Relaxed structures: TaNbC

The amount of Sc in TaNbC was varied, by putting it in place of one Nb atom (site 1 of 3) in cells of 36 and 18 atoms. In each cell the atoms and the lattice relaxed.

TaNbC (P3m1), relaxed in PBEsol (GPAW):
{"group": "P3m1", "cell": {"a": 3.101, "c": 14.806}, "sites": [["C", "1a", 0, 0, 0.0005], ["C", "1a", 0, 0, 0.3325], ["C", "1a", 0, 0, 0.6672], ["Nb", "1b", "1/3", "2/3", 0.4164], ["Nb", "1c", "2/3", "1/3", 0.5832], ["Nb", "1c", "2/3", "1/3", 0.9165], ["Ta", "1b", "1/3", "2/3", 0.0841], ["Ta", "1b", "1/3", "2/3", 0.7509], ["Ta", "1c", "2/3", "1/3", 0.2488]]}

Sc substituting for Nb (site 1 of 3) in TaNbC (P3m1), 8.33% Sc, relaxed in PBEsol (GPAW):
{"group": "P3m1", "cell": {"a": 6.21, "c": 14.831}, "sites": [["C", "1b", "1/3", "2/3", 0.0003], ["C", "1b", "1/3", "2/3", 0.3319], ["C", "1b", "1/3", "2/3", 0.6689], ["C", "3d", 0.333, 0.1665, 0.6678], ["C", "3d", 0.3333, 0.1667, 0.0004], ["C", "3d", 0.3385, 0.1693, 0.3308], ["Nb", "1c", "2/3", "1/3", 0.5818], ["Nb", "1c", "2/3", "1/3", 0.9169], ["Nb", "3d", 0.1666, 0.3333, 0.9165], ["Nb", "3d", 0.1682, 0.3365, 0.585], ["Nb", "3d", 0.5, 0, 0.4151], ["Sc", "1a", 0, 0, 0.4208], ["Ta", "1a", 0, 0, 0.0834], ["Ta", "1a", 0, 0, 0.7514], ["Ta", "1c", "2/3", "1/3", 0.2463], ["Ta", "3d", 0.0002, 0.5001, 0.0839], ["Ta", "3d", 0.1658, 0.3317, 0.2486], ["Ta", "3d", 0.5006, 0.0011, 0.7514]]}

Sc substituting for Nb (site 1 of 3) in TaNbC (P3m1), 16.7% Sc, relaxed in PBEsol (GPAW):
18
Lattice="3.1065 0 0 -1.5533 2.6903 0 0 0 29.8747" pbc="T T T"
Ta 0 1.794 1.172
Ta 1.553 0.897 3.617
C 0 0 4.805
Sc 0 1.794 6.172
Nb 1.553 0.897 8.843
C 0 0 10.078
Ta 0 1.794 11.308
Nb 1.553 0.897 13.776
C 0 0 15.015
Ta 0 1.794 16.251
Ta 1.553 0.897 18.689
C 0 0 19.926
Nb 0 1.794 21.167
Nb 1.553 0.897 23.632
C 0 0 24.875
Ta 0 1.794 26.112
Nb 1.553 0.897 28.562
C 0 0 29.808

Sc substituting for Nb (site 1 of 3) in TaNbC (P3m1), 16.7% Sc, relaxed in r2SCAN (GPAW):
18
Lattice="3.1268 0 0 -1.5634 2.7079 0 0 0 30.0531" pbc="T T T"
Ta 0 1.805 1.178
Ta 1.563 0.903 3.636
C 0 0 4.813
Sc 0 1.805 6.21
Nb 1.563 0.903 8.894
C 0 0 10.152
Ta 0 1.805 11.379
Nb 1.563 0.903 13.86
C 0 0 15.116
Ta 0 1.805 16.351
Ta 1.563 0.903 18.797
C 0 0 20.034
Nb 0 1.805 21.291
Nb 1.563 0.903 23.772
C 0 0 25.032
Ta 0 1.805 26.267
Nb 1.563 0.903 28.73
C 0 0 29.992
